Computed properties of Fe2RuZn3 (P4/mmm)

Fe2RuZn3 was derived from Fe2IrAl3 (P4/mmm) by replacing Ir by Ru, then replacing Al by Zn.

We optimised the atoms and lattice with plane-wave PBEsol, keeping the symmetry. For comparison we relaxed it with the machine-learned potential SevenNet-l3i5 and r2SCAN.

Computing times, on virtual CPUs of a shared AMD EPYC server
Method | k-points | One run
PBEsol | 13×13×4 | 50 s on 1 CPU
r2SCAN | 13×13×4 | 41 s on 1 CPU
HSEsol | 11×11×3 | 52 s on 8 CPUs
HSE06 | 11×11×3 | 31 s on 8 CPUs
SevenNet-l3i5 | n/a | under 1 s on 1 CPU
PBEsol+DMFT (w2dynamics) | 16×16×6 | not given
One run is the wall time to compute the 6-atom cell from scratch, at fixed geometry with those k-points, plus any analysis of its bands, orbitals and charges, which differs between methods. DMFT's k-points and times are for primitive cells, which can have fewer atoms, and one run covers its bands and all the iterations of its loop.

A machine-learned potential finds that this structure, once disturbed, distorts and gains at least 70 meV per atom. The density of states is a broadened average over interpolated bands, and can be 20% or more from the value at the Fermi level itself. Bulk Fe2RuZn3 was computed with parallel spins. At its relaxed geometry under PBEsol, the lower of two antiparallel starts ends about 15 meV per magnetic atom higher, and no other order was tried. A review of the runs doubts the density of states and spin moment per atom from HSEsol, as the run may have ended in a false, metastable or unconverged electronic or spin state.

Formation energy (eV/atom): PBEsol gives 0.102, SevenNet-l3i5 gives 0.095, r2SCAN gives 0.076
Spin moment per atom (μB): PBEsol gives 0.87, r2SCAN gives 1.01
Volume per atom (Å³): PBEsol gives 12.49, SevenNet-l3i5 gives 13.25, r2SCAN gives 13.00
Density of states at E_F (states/eV per atom): PBEsol gives 0.72, r2SCAN gives 0.54
Highest phonon at Γ (cm⁻¹): PBEsol gives 267, SevenNet-l3i5 gives 248, r2SCAN gives 253

It has no band gap in PBEsol, and the states at the Fermi level are mainly Fe d and Ru d. Dynamical mean-field theory (PBEsol+DMFT in w2dynamics; U = 6.6 eV and J = 0.82 eV on Fe d; U = 4.7 eV and J = 0.62 eV on Ru d) describes the paramagnet at 600 K. Such results depend on U and J. The paramagnet is a bad metal, in which d electrons of Fe scatter too strongly to form quasiparticles, so it has no mass enhancement. It has unscreened d moments of up to 2.0 μB.

At 0 K, PBEsol finds it unstable against strain. In PBEsol it is unstable against its elements.

The crystal is tetragonal (P4/mmm). Its primitive cell in JSON:
{"lattice_angstrom": [[3.0398, 0.0, 0.0], [0.0, 3.0398, 0.0], [0.0, 0.0, 8.1074]], "species": ["Zn", "Zn", "Zn", "Fe", "Fe", "Ru"], "fractional": [[0.5, 0.5, 0.5], [0.5, 0.5, 0.173], [0.5, 0.5, 0.827], [0.0, 0.0, 0.3412], [0.0, 0.0, 0.6588], [0.0, 0.0, 0.0]]}